Computed properties of PtNi3Al4 (I4/mmm)

The starting structure is that of NiAl (Pm-3m), with 1/4 of the Ni replaced by Pt in one ordered arrangement.

Method
We optimised the atoms and lattice with plane-wave r2SCAN in our DFT code, keeping the symmetry. We then ran the hybrid HSE06 (our DFT code) on the result. For comparison we relaxed it with PBEsol (our DFT code) and the machine-learned potential PET-OMat-S.

Computing times, on virtual CPUs of a shared AMD EPYC server
Method | k-points | One run
r2SCAN (our DFT code) | 10×10×10 | 60 s on 1 CPU
r2SCAN (VASP) | 10×10×10 | not given
PBEsol (our DFT code) | 10×10×10 | 42 s on 1 CPU
r2SCAN (our DFT code, second run) | 10×10×10 | 36 s on 1 CPU
HSE06 (our DFT code) | 10×10×10 | 2.2 min on 12 CPUs
HISS (our DFT code) | 10×10×10 | 93 s on 12 CPUs
PET-OMat-S | n/a | under 1 s on 1 CPU
One run is the wall time to compute the 8-atom cell from scratch, at fixed geometry with those k-points, plus any analysis of its bands, orbitals and charges, which differs between methods.

The properties listed below are for a state with no moment on Ni. HSE06 tends to make a metal's bands too wide and its moments too large, so a GGA is often nearer to measurement. The density of states is a broadened average over interpolated bands, and can be 20% or more from the value at the Fermi level itself.

Structure
The crystal is tetragonal (I4/mmm). Its primitive cell in extended XYZ format, in Å:
8
Lattice="0 -4.1125 0 -4.1125 0 0 2.0563 -2.0563 -5.8929" pbc="T T T"
Al -2.056 -4.113 -1.543
Al 0 -2.056 -1.543
Al -2.056 -4.113 -4.349
Al 0 -2.056 -4.349
Ni 0 -4.113 -2.92
Ni -2.056 -2.056 -2.973
Ni 0 0 0
Pt -2.056 -2.056 0

Properties
Formation energy (eV/atom): r2SCAN gives −0.759, PBEsol gives −0.743, PET-OMat-S gives −0.728
Volume per atom (Å³): r2SCAN gives 12.46, PBEsol gives 12.43, PET-OMat-S gives 12.75
Bulk modulus (GPa): PBEsol gives 180, PET-OMat-S gives 164
Density of states at E_F (states/eV per atom): r2SCAN gives 0.40, HSE06 gives 0.31, PBEsol gives 0.42
Shear modulus (GPa): PBEsol gives 65, PET-OMat-S gives 58
Debye temperature from elasticity (K): PBEsol gives 410, PET-OMat-S gives 389
Highest phonon at Γ (cm⁻¹): PBEsol gives 370, PET-OMat-S gives 351

It has no band gap in r2SCAN. It has none in HSE06 or HISS either. The force field EAM has no result, as it relaxes the parent to another structure.

Stability
At 0 K, PBEsol finds no imaginary vibration at the zone centre.